Cubic Na2LiSb from first principles

The starting structure is a calculated one from the Alexandria database (agm005761026).

PBEsol: plane-wave DFT (Quantum ESPRESSO), gave the structure
HSE06: hybrid DFT (VASP), relaxed for itself
MACE-MPA-0+D3(BJ): machine-learned potential, relaxed for itself
r2SCAN: meta-GGA DFT (VASP), relaxed for itself

Computing times, on virtual CPUs of a shared Intel Xeon server
Method | k-points | One run
PBEsol (Quantum ESPRESSO) | 7×7×7 | 54 s on 1 CPU
r2SCAN (VASP) | 7×7×7 | not given
MVS (VASP) | 7×7×7 | not given
DD-RSH-CAM (VASP) | 4×4×4 | not given
HSE06 (VASP) | 3×3×3 | not given
MACE-MPA-0+D3(BJ) | n/a | under 1 s on 1 CPU
One run is the wall time to compute the 4-atom cell from scratch, at fixed geometry with those k-points, plus any analysis of its bands, orbitals and charges, which differs between methods. One run of DD-RSH-CAM (VASP) leaves out the run for its permittivity. Semilocal runs correct the energies, forces and stresses of HSE06 (VASP) for a coarse k-mesh, and a single run's time leaves them out.

Spin-orbit coupling is left out of the properties listed below, though the crystal holds Sb. The HSE06 k-mesh is coarse, which can put its gap about 0.05 eV off.

The crystal is cubic (F-43m). Its primitive cell in fractional coordinates:
a, b, c = 5.04, 5.04, 5.04 Å; α, β, γ = 60°, 60°, 60°
Li 0.5 0.5 0.5
Na 0 0 0
Na 0.75 0.75 0.75
Sb 0.25 0.25 0.25

Property | PBEsol | HSE06 | MACE-MPA-0+D3(BJ) | r2SCAN
Band gap (eV) | 0.74 | 1.24 | n/a | 1.21
Formation energy (eV/atom) | −0.474 | −0.552 | −0.523 | −0.607
Volume per atom (Å³) | 22.63 | 22.97 | 21.63 | 22.96
Bulk modulus (GPa) | 26 | 27 | 35 | n/a
Harmonic-mean electron mass (m_e) | 0.266 | 0.263 | n/a | 0.283
Harmonic-mean hole mass (m_e) | 0.22 | 0.27 | n/a | 0.30
Shear modulus (GPa) | 14 | 14 | 21 | n/a
Debye temperature from elasticity (K) | 247 | 246 | 298 | n/a
Highest TO phonon at Γ (cm⁻¹) | n/a | 252 | 272 | n/a

In PBEsol the gap is indirect; the valence edge is mainly Sb p; the conduction edge is mainly Na s. MVS in the program VASP disagrees on the band gap, giving 1.70 eV.

At 0 K, PBEsol in the program VASP finds no imaginary vibration at the zone centre.